FeMn3Pt3 (P1)

This crystal was modelled from FeCo3Pd3 (Cm; itself made from Co by substitution) by replacing Co by Mn, then replacing Pd by Pt.

The geometry is from PBEsol (our DFT code, 420 eV cutoff). Single-point runs followed with the hybrid HSE06 (our DFT code), r2SCAN (VASP) and TASK (VASP).

Computing times, on virtual CPUs of a shared AMD EPYC server
Method | k-points | One run
PBEsol (our DFT code) | 7×6×4 | 4.1 min on 4 CPUs
r2SCAN (VASP) | 7×6×4 | not given
TASK (VASP) | 7×6×4 | not given
HSE06 (our DFT code) | 7×6×4 | 4.2 min on 16 CPUs
PBEsol+DMFT (w2dynamics) | 14×8×4 | not given
One run is the wall time to compute the 14-atom cell from scratch, at fixed geometry with those k-points, plus any analysis of its bands, orbitals and charges, which differs between methods. DMFT's k-points and times are for primitive cells, which can have fewer atoms, and one run covers its bands and all the iterations of its loop.

The formation energy's elemental references include antiferromagnetic fcc Mn. HSE06 tends to make a metal's bands too wide and its moments too large, so a GGA is often nearer to measurement. TASK is a meta-GGA for band gaps, whose exchange depends strongly on the kinetic energy density, with LDA correlation. The density of states is a broadened average over interpolated bands, and can be 20% or more from the value at the Fermi level itself. Bulk FeMn3Pt3 was computed with one antiparallel order, which can lower its symmetry. At its relaxed geometry under PBEsol, the parallel order ends about 100 meV per magnetic atom higher, and no other order was tried.

Triclinic, P1 (No. 1), with a = 2.686 Å, b = 4.555 Å, c = 7.957 Å, α = 85.3°, β = 89.7°, γ = 73.3°
Fe (0.702, 0.564, 0.850)
Mn (0.426, 0.159, 0.714), (0.162, 0.713, 0.588), (0.558, 0.856, 0.287)
Pt (0.002, 0.994, 0.978), (0.866, 0.283, 0.443), (0.283, 0.431, 0.141)

Property | Method and value
Formation energy (eV/atom) | PBEsol gives −0.143
Volume per atom (Å³) | PBEsol gives 13.27
Density of states within 0.4 eV of E_F (states/eV per atom) | PBEsol gives 1.00, HSE06 gives 0.38, r2SCAN gives 0.70, TASK gives 0.59

It has no band gap in PBEsol, and the states at the Fermi level are mainly Mn d, Pt d and Fe d. It has none in HSE06 either. The machine-learned potential SevenNet-l3i5 has no result, as it relaxes the parent to another structure. Dynamical mean-field theory (PBEsol+DMFT in w2dynamics; U = 6.6 eV and J = 0.82 eV on Fe d; U = 6 eV and J = 0.76 eV on Mn d) describes the paramagnet at 600 K. Such results depend on U and J. The paramagnet is a bad metal, in which d electrons of Mn scatter too strongly to form quasiparticles, so it has no mass enhancement. It has unscreened d moments of up to 3.6 μB.